Relaxed structures: Nb3WO8

Biaxial strain was applied to Nb3WO8 in the (001) plane. Positive strain is tensile. Indices refer to the conventional cell of the ordered crystal (P2/m). On the tetragonal axes of the simpler crystal in which Nb and W aren't told apart, (001) is of the type {100}. The atoms and the rest of the lattice relaxed, so that the only stress is the imposed one.

Nb3WO8 (P2/m), unstable to distortion according to a learned potential, relaxed in r2SCAN (VASP):
{"group": "P2/m", "cell": {"a": 4.956, "b": 2.831, "c": 9.926, "beta": 90.24}, "sites": [["Nb", "1c", 0, 0, 0.5], ["Nb", "2n", 0.4983, 0.5, 0.2498], ["O", "2m", 0.2811, 0, 0.1392], ["O", "2m", 0.2821, 0, 0.6445], ["O", "2n", 0.213, 0.5, 0.8953], ["O", "2n", 0.2153, 0.5, 0.3925], ["W", "1a", 0, 0, 0]]}

Nb3WO8 (P2/m), -2% biaxial strain in the (001) plane, relaxed in r2SCAN (VASP):
{"group": "P2/m", "cell": {"a": 4.86, "b": 2.773, "c": 10.142, "beta": 90.25}, "sites": [["Nb", "1c", 0, 0, 0.5], ["Nb", "2n", 0.4984, 0.5, 0.2499], ["O", "2m", 0.2691, 0, 0.6491], ["O", "2m", 0.2699, 0, 0.1434], ["O", "2n", 0.2254, 0.5, 0.8993], ["O", "2n", 0.2286, 0.5, 0.3976], ["W", "1a", 0, 0, 0]]}

Nb3WO8 (P2/m), -2% biaxial strain in the (001) plane, relaxed in PBE (VASP):
{"group": "P2/m", "cell": {"a": 4.884, "b": 2.792, "c": 10.197, "beta": 90.25}, "sites": [["Nb", "1c", 0, 0, 0.5], ["Nb", "2n", 0.4979, 0.5, 0.2504], ["O", "2m", 0.2716, 0, 0.6487], ["O", "2m", 0.2733, 0, 0.1426], ["O", "2n", 0.2215, 0.5, 0.8992], ["O", "2n", 0.226, 0.5, 0.3968], ["W", "1a", 0, 0, 0]]}

Nb3WO8 (P2/m), -1% biaxial strain in the (001) plane, relaxed in r2SCAN (VASP):
{"group": "P2/m", "cell": {"a": 4.91, "b": 2.801, "c": 10.038, "beta": 90.25}, "sites": [["Nb", "1c", 0, 0, 0.5], ["Nb", "2n", 0.4983, 0.5, 0.2498], ["O", "2m", 0.2759, 0, 0.1411], ["O", "2m", 0.2762, 0, 0.6466], ["O", "2n", 0.219, 0.5, 0.8972], ["O", "2n", 0.2214, 0.5, 0.3949], ["W", "1a", 0, 0, 0]]}

Nb3WO8 (P2/m), -1% biaxial strain in the (001) plane, relaxed in PBE (VASP):
{"group": "P2/m", "cell": {"a": 4.934, "b": 2.821, "c": 10.092, "beta": 90.25}, "sites": [["Nb", "1c", 0, 0, 0.5], ["Nb", "2n", 0.4979, 0.5, 0.2503], ["O", "2m", 0.2776, 0, 0.6468], ["O", "2m", 0.2781, 0, 0.1411], ["O", "2n", 0.216, 0.5, 0.8976], ["O", "2n", 0.22, 0.5, 0.3946], ["W", "1a", 0, 0, 0]]}

Nb3WO8 (P2/m), +1% biaxial strain in the (001) plane, relaxed in r2SCAN (VASP):
{"group": "P2/m", "cell": {"a": 5.009, "b": 2.858, "c": 9.804, "beta": 90.24}, "sites": [["Nb", "1c", 0, 0, 0.5], ["Nb", "2n", 0.4981, 0.5, 0.2498], ["O", "2m", 0.2858, 0, 0.1372], ["O", "2m", 0.2877, 0, 0.6425], ["O", "2n", 0.2075, 0.5, 0.8934], ["O", "2n", 0.2096, 0.5, 0.3901], ["W", "1a", 0, 0, 0]]}

Nb3WO8 (P2/m), +1% biaxial strain in the (001) plane, relaxed in PBE (VASP):
{"group": "P2/m", "cell": {"a": 5.033, "b": 2.878, "c": 9.856, "beta": 90.25}, "sites": [["Nb", "1c", 0, 0, 0.5], ["Nb", "2n", 0.4979, 0.5, 0.25], ["O", "2m", 0.2861, 0, 0.1386], ["O", "2m", 0.2886, 0, 0.6434], ["O", "2n", 0.2069, 0.5, 0.8947], ["O", "2n", 0.2089, 0.5, 0.391], ["W", "1a", 0, 0, 0]]}

Nb3WO8 (P2/m), +2% biaxial strain in the (001) plane, relaxed in r2SCAN (VASP):
{"group": "P2/m", "cell": {"a": 5.059, "b": 2.886, "c": 9.678, "beta": 90.24}, "sites": [["Nb", "1c", 0, 0, 0.5], ["Nb", "2n", 0.498, 0.5, 0.2497], ["O", "2m", 0.2896, 0, 0.1358], ["O", "2m", 0.2922, 0, 0.6409], ["O", "2n", 0.203, 0.5, 0.8921], ["O", "2n", 0.205, 0.5, 0.3883], ["W", "1a", 0, 0, 0]]}

Nb3WO8 (P2/m), +2% biaxial strain in the (001) plane, relaxed in PBE (VASP):
{"group": "P2/m", "cell": {"a": 5.083, "b": 2.906, "c": 9.73, "beta": 90.24}, "sites": [["Nb", "1c", 0, 0, 0.5], ["Nb", "2n", 0.4981, 0.5, 0.2498], ["O", "2m", 0.2893, 0, 0.1379], ["O", "2m", 0.2935, 0, 0.642], ["O", "2n", 0.2034, 0.5, 0.8936], ["O", "2n", 0.2038, 0.5, 0.3899], ["W", "1a", 0, 0, 0]]}

Nb3WO8 (P2/m), +2% biaxial strain in the (001) plane, other dimensions held, relaxed in r2SCAN (VASP):
{"group": "P2/m", "cell": {"a": 5.059, "b": 2.886, "c": 9.925, "beta": 90.26}, "sites": [["Nb", "1c", 0, 0, 0.5], ["Nb", "2n", 0.4974, 0.5, 0.2498], ["O", "2m", 0.2836, 0, 0.1381], ["O", "2m", 0.2874, 0, 0.6435], ["O", "2n", 0.208, 0.5, 0.895], ["O", "2n", 0.2103, 0.5, 0.3912], ["W", "1a", 0, 0, 0]]}

Nb3WO8 (P2/m), +2% biaxial strain in the (001) plane, other dimensions held, relaxed in PBE (VASP):
{"group": "P2/m", "cell": {"a": 5.083, "b": 2.906, "c": 9.977, "beta": 90.26}, "sites": [["Nb", "1c", 0, 0, 0.5], ["Nb", "2n", 0.4972, 0.5, 0.25], ["O", "2m", 0.2844, 0, 0.1394], ["O", "2m", 0.2891, 0, 0.6445], ["O", "2n", 0.2068, 0.5, 0.8961], ["O", "2n", 0.209, 0.5, 0.3922], ["W", "1a", 0, 0, 0]]}
